Relaxed structures: LaRh2Zn2B

In LaRh2Zn2B, every Rh atom was replaced by Cu, Ir or Au. Each began in the structure of LaRh2Zn2B, and the atoms and the lattice relaxed within its symmetry.

LaRh2Zn2B (P4/mmm), relaxed in PBEsol (our DFT code):
{"group": "P4/mmm", "cell": {"a": 4.106, "c": 5.693}, "sites": [["B", "1b", 0, 0, 0.5], ["La", "1a", 0, 0, 0], ["Rh", "2e", 0, 0.5, 0.5], ["Zn", "2h", 0.5, 0.5, 0.2239]]}

LaRh2Zn2B (P4/mmm), relaxed in AM05 (VASP):
{"group": "P4/mmm", "cell": {"a": 4.105, "c": 5.692}, "sites": [["B", "1b", 0, 0, 0.5], ["La", "1a", 0, 0, 0], ["Rh", "2e", 0, 0.5, 0.5], ["Zn", "2h", 0.5, 0.5, 0.2243]]}

LaRh2Zn2B (P4/mmm), relaxed in mBEEF (VASP):
{"group": "P4/mmm", "cell": {"a": 4.119, "c": 5.747}, "sites": [["B", "1b", 0, 0, 0.5], ["La", "1a", 0, 0, 0], ["Rh", "2e", 0, 0.5, 0.5], ["Zn", "2h", 0.5, 0.5, 0.2285]]}

LaRh2Zn2B (P4/mmm), relaxed in LAK (VASP):
{"group": "P4/mmm", "cell": {"a": 4.194, "c": 5.85}, "sites": [["B", "1b", 0, 0, 0.5], ["La", "1a", 0, 0, 0], ["Rh", "2e", 0, 0.5, 0.5], ["Zn", "2h", 0.5, 0.5, 0.2258]]}

LaRh2Zn2B (P4/mmm), relaxed in HSE06 (our DFT code):
{"group": "P4/mmm", "cell": {"a": 4.127, "c": 5.781}, "sites": [["B", "1b", 0, 0, 0.5], ["La", "1a", 0, 0, 0], ["Rh", "2e", 0, 0.5, 0.5], ["Zn", "2h", 0.5, 0.5, 0.2296]]}

LaRh2Zn2B (P4/mmm), relaxed in HSE12s (our DFT code):
{"group": "P4/mmm", "cell": {"a": 4.125, "c": 5.791}, "sites": [["B", "1b", 0, 0, 0.5], ["La", "1a", 0, 0, 0], ["Rh", "2e", 0, 0.5, 0.5], ["Zn", "2h", 0.5, 0.5, 0.2323]]}

LaCu2Zn2B (P4/mmm), unstable to distortion according to a learned potential, relaxed in PBEsol (our DFT code):
{"group": "P4/mmm", "cell": {"a": 4.07, "c": 5.56}, "sites": [["B", "1b", 0, 0, 0.5], ["Cu", "2e", 0, 0.5, 0.5], ["La", "1a", 0, 0, 0], ["Zn", "2h", 0.5, 0.5, 0.2339]]}

LaCu2Zn2B (P4/mmm), unstable to distortion according to a learned potential, relaxed in AM05 (VASP):
{"group": "P4/mmm", "cell": {"a": 4.075, "c": 5.563}, "sites": [["B", "1b", 0, 0, 0.5], ["Cu", "2e", 0, 0.5, 0.5], ["La", "1a", 0, 0, 0], ["Zn", "2h", 0.5, 0.5, 0.2343]]}

LaCu2Zn2B (P4/mmm), unstable to distortion according to a learned potential, relaxed in LAK (VASP):
{"group": "P4/mmm", "cell": {"a": 4.163, "c": 5.765}, "sites": [["B", "1b", 0, 0, 0.5], ["Cu", "2e", 0, 0.5, 0.5], ["La", "1a", 0, 0, 0], ["Zn", "2h", 0.5, 0.5, 0.2383]]}

LaCu2Zn2B (P4/mmm), unstable to distortion according to a learned potential, relaxed in HSE06 (our DFT code):
{"group": "P4/mmm", "cell": {"a": 4.133, "c": 5.658}, "sites": [["B", "1b", 0, 0, 0.5], ["Cu", "2e", 0, 0.5, 0.5], ["La", "1a", 0, 0, 0], ["Zn", "2h", 0.5, 0.5, 0.2382]]}

LaCu2Zn2B (P4/mmm), unstable to distortion according to a learned potential, relaxed in HSE12s (our DFT code):
{"group": "P4/mmm", "cell": {"a": 4.146, "c": 5.672}, "sites": [["B", "1b", 0, 0, 0.5], ["Cu", "2e", 0, 0.5, 0.5], ["La", "1a", 0, 0, 0], ["Zn", "2h", 0.5, 0.5, 0.2392]]}

LaIr2Zn2B (P4/mmm), relaxed in AM05 (VASP):
{"group": "P4/mmm", "cell": {"a": 4.124, "c": 5.677}, "sites": [["B", "1b", 0, 0, 0.5], ["Ir", "2e", 0, 0.5, 0.5], ["La", "1a", 0, 0, 0], ["Zn", "2h", 0.5, 0.5, 0.2192]]}

LaIr2Zn2B (P4/mmm), relaxed in mBEEF (VASP):
{"group": "P4/mmm", "cell": {"a": 4.115, "c": 5.725}, "sites": [["B", "1b", 0, 0, 0.5], ["Ir", "2e", 0, 0.5, 0.5], ["La", "1a", 0, 0, 0], ["Zn", "2h", 0.5, 0.5, 0.2204]]}

LaIr2Zn2B (P4/mmm), relaxed in LAK (VASP):
{"group": "P4/mmm", "cell": {"a": 4.189, "c": 5.815}, "sites": [["B", "1b", 0, 0, 0.5], ["Ir", "2e", 0, 0.5, 0.5], ["La", "1a", 0, 0, 0], ["Zn", "2h", 0.5, 0.5, 0.2223]]}

LaIr2Zn2B (P4/mmm), relaxed in HSE12s (our DFT code):
{"group": "P4/mmm", "cell": {"a": 4.139, "c": 5.764}, "sites": [["B", "1b", 0, 0, 0.5], ["Ir", "2e", 0, 0.5, 0.5], ["La", "1a", 0, 0, 0], ["Zn", "2h", 0.5, 0.5, 0.2253]]}

LaAu2Zn2B (P4/mmm), unstable to distortion according to a learned potential, relaxed in PBEsol (our DFT code):
{"group": "P4/mmm", "cell": {"a": 4.369, "c": 5.559}, "sites": [["Au", "2e", 0, 0.5, 0.5], ["B", "1b", 0, 0, 0.5], ["La", "1a", 0, 0, 0], ["Zn", "2h", 0.5, 0.5, 0.2194]]}

LaAu2Zn2B (P4/mmm), unstable to distortion according to a learned potential, relaxed in AM05 (VASP):
{"group": "P4/mmm", "cell": {"a": 4.364, "c": 5.563}, "sites": [["Au", "2e", 0, 0.5, 0.5], ["B", "1b", 0, 0, 0.5], ["La", "1a", 0, 0, 0], ["Zn", "2h", 0.5, 0.5, 0.2198]]}

LaAu2Zn2B (P4/mmm), unstable to distortion according to a learned potential, relaxed in LAK (VASP):
{"group": "P4/mmm", "cell": {"a": 4.462, "c": 5.728}, "sites": [["Au", "2e", 0, 0.5, 0.5], ["B", "1b", 0, 0, 0.5], ["La", "1a", 0, 0, 0], ["Zn", "2h", 0.5, 0.5, 0.2185]]}

LaAu2Zn2B (P4/mmm), unstable to distortion according to a learned potential, relaxed in HSE06 (our DFT code):
{"group": "P4/mmm", "cell": {"a": 4.399, "c": 5.677}, "sites": [["Au", "2e", 0, 0.5, 0.5], ["B", "1b", 0, 0, 0.5], ["La", "1a", 0, 0, 0], ["Zn", "2h", 0.5, 0.5, 0.2204]]}

LaAu2Zn2B (P4/mmm), unstable to distortion according to a learned potential, relaxed in HSE12s (our DFT code):
{"group": "P4/mmm", "cell": {"a": 4.401, "c": 5.695}, "sites": [["Au", "2e", 0, 0.5, 0.5], ["B", "1b", 0, 0, 0.5], ["La", "1a", 0, 0, 0], ["Zn", "2h", 0.5, 0.5, 0.221]]}

LaAu2Zn2B (P4/mmm), held on the lattice of LaRh2Zn2B, relaxed in r2SCAN (our DFT code):
{"group": "P4/mmm", "cell": {"a": 4.133, "c": 5.758}, "sites": [["Au", "2e", 0, 0.5, 0.5], ["B", "1b", 0, 0, 0.5], ["La", "1a", 0, 0, 0], ["Zn", "2h", 0.5, 0.5, 0.2106]]}

LaAu2Zn2B (P4/mmm), held on the lattice of LaRh2Zn2B, relaxed in PBEsol (our DFT code):
{"group": "P4/mmm", "cell": {"a": 4.106, "c": 5.693}, "sites": [["Au", "2e", 0, 0.5, 0.5], ["B", "1b", 0, 0, 0.5], ["La", "1a", 0, 0, 0], ["Zn", "2h", 0.5, 0.5, 0.21]]}

LaAu2Zn2B (P4/mmm), held on the lattice of LaRh2Zn2B, relaxed in AM05 (VASP):
{"group": "P4/mmm", "cell": {"a": 4.105, "c": 5.692}, "sites": [["Au", "2e", 0, 0.5, 0.5], ["B", "1b", 0, 0, 0.5], ["La", "1a", 0, 0, 0], ["Zn", "2h", 0.5, 0.5, 0.2105]]}

LaAu2Zn2B (P4/mmm), held on the lattice of LaRh2Zn2B, relaxed in LAK (VASP):
{"group": "P4/mmm", "cell": {"a": 4.194, "c": 5.85}, "sites": [["Au", "2e", 0, 0.5, 0.5], ["B", "1b", 0, 0, 0.5], ["La", "1a", 0, 0, 0], ["Zn", "2h", 0.5, 0.5, 0.2117]]}

LaAu2Zn2B (P4/mmm), held on the lattice of LaRh2Zn2B, relaxed in HSE06 (our DFT code):
{"group": "P4/mmm", "cell": {"a": 4.127, "c": 5.781}, "sites": [["Au", "2e", 0, 0.5, 0.5], ["B", "1b", 0, 0, 0.5], ["La", "1a", 0, 0, 0], ["Zn", "2h", 0.5, 0.5, 0.2104]]}

LaAu2Zn2B (P4/mmm), held on the lattice of LaRh2Zn2B, relaxed in HSE12s (our DFT code):
{"group": "P4/mmm", "cell": {"a": 4.125, "c": 5.792}, "sites": [["Au", "2e", 0, 0.5, 0.5], ["B", "1b", 0, 0, 0.5], ["La", "1a", 0, 0, 0], ["Zn", "2h", 0.5, 0.5, 0.2111]]}
